Relaxed structures: Nb2CN

In Nb2CN, one C atom in 12 was replaced by B or Cl. All runs used one cell of 48 atoms, in which the atoms and the lattice relaxed.

Nb2CN (P-6m2), relaxed in r2SCAN:
{"group": "P-6m2", "cell": {"a": 3.004, "c": 5.72}, "sites": [["C", "1b", 0, 0, 0.5], ["N", "1a", 0, 0, 0], ["Nb", "2h", "1/3", "2/3", 0.2526]]}

Nb2CN (P-6m2), relaxed in LDA:
{"group": "P-6m2", "cell": {"a": 2.965, "c": 5.659}, "sites": [["C", "1b", 0, 0, 0.5], ["N", "1a", 0, 0, 0], ["Nb", "2h", "1/3", "2/3", 0.2515]]}

Nb2CN (P-6m2), relaxed in r2SCAN+D3(BJ)-ATM:
{"group": "P-6m2", "cell": {"a": 2.997, "c": 5.71}, "sites": [["C", "1b", 0, 0, 0.5], ["N", "1a", 0, 0, 0], ["Nb", "2h", "1/3", "2/3", 0.2525]]}

B substituting for C in Nb2CN (P-6m2), 1 in 12, relaxed in r2SCAN:
{"group": "R32", "cell": {"a": 10.426, "c": 17.181}, "sites": [["B", "3a", 0, 0, 0], ["C", "6c", 0, 0, 0.3335], ["C", "9d", 0, 0.5004, 0], ["C", "18f", 0.001, 0.5001, 0.3334], ["N", "3b", 0, 0, 0.5], ["N", "6c", 0, 0, 0.1674], ["N", "9e", 0, 0.5011, 0.5], ["N", "18f", 0.0008, 0.5008, 0.1663], ["Nb", "18f", 0.0001, 0.1689, 0.9172], ["Nb", "18f", 0.0001, 0.1661, 0.2509], ["Nb", "18f", 0.0001, 0.1663, 0.4159], ["Nb", "18f", 0.0002, 0.6664, 0.0824]]}

B substituting for C in Nb2CN (P-6m2), 1 in 12, relaxed in LDA:
{"group": "R32", "cell": {"a": 10.285, "c": 17.003}, "sites": [["B", "3a", 0, 0, 0], ["C", "6c", 0, 0, 0.3335], ["C", "9d", 0, 0.5004, 0], ["C", "18f", 0.0009, 0.5, 0.3334], ["N", "3b", 0, 0, 0.5], ["N", "6c", 0, 0, 0.1672], ["N", "9e", 0, 0.5008, 0.5], ["N", "18f", 0.0008, 0.5007, 0.1663], ["Nb", "18f", 0, 0.1687, 0.0834], ["Nb", "18f", 0, 0.6665, 0.7494], ["Nb", "18f", 0.0002, 0.1664, 0.4162], ["Nb", "18f", 0.0002, 0.1663, 0.2506]]}

B substituting for C in Nb2CN (P-6m2), 1 in 12, relaxed in r2SCAN+D3(BJ)-ATM:
{"group": "R32", "cell": {"a": 10.4, "c": 17.15}, "sites": [["B", "3a", 0, 0, 0], ["C", "6c", 0, 0, 0.3335], ["C", "9d", 0, 0.5004, 0], ["C", "18f", 0.0009, 0.5001, 0.3333], ["N", "3b", 0, 0, 0.5], ["N", "6c", 0, 0, 0.1674], ["N", "9e", 0, 0.5011, 0.5], ["N", "18f", 0.0008, 0.5007, 0.1663], ["Nb", "18f", 0, 0.1689, 0.9172], ["Nb", "18f", 0.0001, 0.1661, 0.2509], ["Nb", "18f", 0.0001, 0.1663, 0.4159], ["Nb", "18f", 0.0001, 0.6664, 0.0824]]}

Cl substituting for C in Nb2CN (P-6m2), 1 in 12, relaxed in r2SCAN:
{"group": "R32", "cell": {"a": 10.439, "c": 17.305}, "sites": [["C", "6c", 0, 0, 0.334], ["C", "9d", 0, 0.5015, 0], ["C", "18f", 0.0006, 0.4995, 0.6669], ["Cl", "3a", 0, 0, 0], ["N", "3b", 0, 0, 0.5], ["N", "6c", 0, 0, 0.1674], ["N", "9e", 0, 0.4989, 0.5], ["N", "18f", 0.0015, 0.5012, 0.1661], ["Nb", "18f", 0.0002, 0.6673, 0.9177], ["Nb", "18f", 0.0006, 0.1769, 0.087], ["Nb", "18f", 0.0008, 0.1662, 0.416], ["Nb", "18f", 0.0011, 0.1664, 0.2519]]}

Cl substituting for C in Nb2CN (P-6m2), 1 in 12, relaxed in LDA:
{"group": "R32", "cell": {"a": 10.3, "c": 17.11}, "sites": [["C", "6c", 0, 0, 0.3339], ["C", "9d", 0, 0.5015, 0], ["C", "18f", 0.0004, 0.4994, 0.6668], ["Cl", "3a", 0, 0, 0], ["N", "3b", 0, 0, 0.5], ["N", "6c", 0, 0, 0.167], ["N", "9e", 0, 0.4993, 0.5], ["N", "18f", 0.0017, 0.5013, 0.166], ["Nb", "18f", 0.0002, 0.6675, 0.9173], ["Nb", "18f", 0.0006, 0.1761, 0.0869], ["Nb", "18f", 0.0008, 0.1662, 0.4163], ["Nb", "18f", 0.0012, 0.1665, 0.2515]]}

Cl substituting for C in Nb2CN (P-6m2), 1 in 12, relaxed in r2SCAN+D3(BJ)-ATM:
{"group": "R32", "cell": {"a": 10.413, "c": 17.271}, "sites": [["C", "6c", 0, 0, 0.334], ["C", "9d", 0, 0.5015, 0], ["C", "18f", 0.0006, 0.4995, 0.6669], ["Cl", "3a", 0, 0, 0], ["N", "3b", 0, 0, 0.5], ["N", "6c", 0, 0, 0.1674], ["N", "9e", 0, 0.499, 0.5], ["N", "18f", 0.0016, 0.5012, 0.1661], ["Nb", "18f", 0.0002, 0.6673, 0.9176], ["Nb", "18f", 0.0006, 0.1768, 0.0869], ["Nb", "18f", 0.0007, 0.1662, 0.416], ["Nb", "18f", 0.0011, 0.1663, 0.2519]]}
